Relaxed structures: La4YLuO9

Biaxial strain was applied to La4YLuO9 in the (100) plane. Positive strain is tensile. Indices refer to the conventional cell of the ordered crystal (Cm). The atoms and the rest of the lattice relaxed, so that the only stress is the imposed one.

La4YLuO9 (Cm), -0.5% biaxial strain in the (100) plane, relaxed in PBEsol (VASP):
{"group": "Cm", "cell": {"a": 13.547, "b": 3.826, "c": 8.845, "beta": 102.84}, "sites": [["La", "2a", 0.0243, 0.5, 0.8156], ["La", "2a", 0.1911, 0, 0.1464], ["La", "2a", 0.3062, 0.5, 0.855], ["La", "2a", 0.3529, 0.5, 0.4719], ["Lu", "2a", 0.1309, 0, 0.5362], ["O", "2a", 0.0025, 0, 0.3403], ["O", "2a", 0.0051, 0, 0.6616], ["O", "2a", 0.0093, 0, 0.0095], ["O", "2a", 0.1521, 0.5, 0.6589], ["O", "2a", 0.1671, 0.5, 0.3289], ["O", "2a", 0.1777, 0.5, 0.9881], ["O", "2a", 0.3167, 0, 0.6515], ["O", "2a", 0.3404, 0, 0.0081], ["O", "2a", 0.3483, 0, 0.3228], ["Y", "2a", 0.4755, 0, 0.205]]}

La4YLuO9 (Cm), +0.5% biaxial strain in the (100) plane, relaxed in PBEsol (VASP):
{"group": "Cm", "cell": {"a": 13.451, "b": 3.864, "c": 8.934, "beta": 103.91}, "sites": [["La", "2a", 0.0232, 0.5, 0.8116], ["La", "2a", 0.1901, 0, 0.1435], ["La", "2a", 0.308, 0.5, 0.8597], ["La", "2a", 0.3514, 0.5, 0.4709], ["Lu", "2a", 0.1318, 0, 0.5393], ["O", "2a", 0.0024, 0, 0.3405], ["O", "2a", 0.0065, 0, 0.6613], ["O", "2a", 0.0074, 0, 0.0049], ["O", "2a", 0.1528, 0.5, 0.6573], ["O", "2a", 0.166, 0.5, 0.3239], ["O", "2a", 0.1777, 0.5, 0.9877], ["O", "2a", 0.3184, 0, 0.6534], ["O", "2a", 0.3394, 0, 0.0108], ["O", "2a", 0.3485, 0, 0.3258], ["Y", "2a", 0.4763, 0, 0.2093]]}

La4YLuO9 (Cm), +1% biaxial strain in the (100) plane, relaxed in PBEsol (VASP):
{"group": "Cm", "cell": {"a": 13.412, "b": 3.883, "c": 8.979, "beta": 104.44}, "sites": [["La", "2a", 0.0227, 0.5, 0.8098], ["La", "2a", 0.1897, 0, 0.142], ["La", "2a", 0.3088, 0.5, 0.862], ["La", "2a", 0.3507, 0.5, 0.4703], ["Lu", "2a", 0.1323, 0, 0.5411], ["O", "2a", 0.0025, 0, 0.3408], ["O", "2a", 0.0068, 0, 0.0026], ["O", "2a", 0.007, 0, 0.6613], ["O", "2a", 0.1529, 0.5, 0.6566], ["O", "2a", 0.1656, 0.5, 0.3213], ["O", "2a", 0.1778, 0.5, 0.9875], ["O", "2a", 0.3187, 0, 0.6539], ["O", "2a", 0.3391, 0, 0.012], ["O", "2a", 0.3487, 0, 0.3272], ["Y", "2a", 0.4768, 0, 0.2116]]}

La4YLuO9 (Cm), +1% biaxial strain in the (100) plane, other dimensions held, relaxed in PBEsol (VASP):
{"group": "Cm", "cell": {"a": 13.504, "b": 3.883, "c": 8.978, "beta": 103.51}, "sites": [["La", "2a", 0.0239, 0.5, 0.8131], ["La", "2a", 0.1906, 0, 0.1434], ["La", "2a", 0.3078, 0.5, 0.8592], ["La", "2a", 0.3511, 0.5, 0.4707], ["Lu", "2a", 0.1309, 0, 0.5408], ["O", "2a", 0.0028, 0, 0.3414], ["O", "2a", 0.0053, 0, 0.6621], ["O", "2a", 0.0089, 0, 0.0052], ["O", "2a", 0.1521, 0.5, 0.6576], ["O", "2a", 0.1665, 0.5, 0.3218], ["O", "2a", 0.1782, 0.5, 0.9868], ["O", "2a", 0.3165, 0, 0.6524], ["O", "2a", 0.3408, 0, 0.0101], ["O", "2a", 0.3484, 0, 0.3255], ["Y", "2a", 0.4764, 0, 0.2099]]}
